Computed properties of K2Pd2PtTe4 (C2/m)

K2Pd2PtTe4 was modelled from Cs2Pt3Te4 (Fmmm) by replacing Cs by K, then replacing 66.7% of the Pt by Pd in an ordered pattern.

The geometry is from HSE06 (our DFT code, 420 eV cutoff) under symmetry constraints. Values from r2SCAN (our DFT code), r2SCAN+rVV10+SOC (our DFT code) and the machine-learned potential PET-OMAD-S follow a separate relaxation.

Computing times, on virtual CPUs of a shared AMD EPYC server
Method | k-points | One run
HSE06 (our DFT code) | 5×5×5 | 67 s on 6 CPUs
HSE06 (VASP) | 3×3×3 | not given
r2SCAN (our DFT code) | 5×5×5 | 2 min on 1 CPU
r2SCAN+rVV10+SOC (our DFT code) | 5×5×5 | 63 s on 4 CPUs
HLE17 (VASP) | 5×5×5 | not given
sX-LDA (VASP) | 3×3×3 | not given
PET-OMAD-S | n/a | under 1 s on 1 CPU
One run is the wall time to compute the 9-atom cell from scratch, at fixed geometry with those k-points, plus any analysis of its bands, orbitals and charges, which differs between methods. Semilocal runs correct the energies, forces and stresses of HSE06 (VASP) for a coarse k-mesh, and a single run's time leaves them out.

Property | HSE06 | r2SCAN | r2SCAN+rVV10+SOC | PET-OMAD-S
Band gap (eV) | 1.01 | 0.53 | 0.35 | n/a
Formation energy (eV/atom) | −0.797 | −0.700 | −0.642 | −0.537
Volume per atom (Å³) | 31.57 | 31.14 | 29.44 | 29.45
Bulk modulus (GPa) | n/a | n/a | n/a | 19
Harmonic-mean electron mass (m_e) | n/a | 0.477 | 0.417 | n/a
Harmonic-mean hole mass (m_e) | n/a | 0.79 | 0.54 | n/a
Shear modulus (GPa) | n/a | n/a | n/a | 6

In HSE06 the gap is indirect. LDA in the program GPAW disagrees on the band gap, giving 0.06 eV.

At 0 K, PBEsol in our DFT code finds no imaginary vibration at the zone centre.

The crystal is monoclinic, C2/m (No. 12), with a = 6.931 Å, b = 14.066 Å, c = 6.536 Å, β = 116.9°. Its sites are Te 8j (0.180, 0.1224, 0.335); K 4g (0, 0.3607, 0); Pd 2a (0, 0, 0), 2c (0, 0, 1/2); Pt 2d (0, 1/2, 1/2).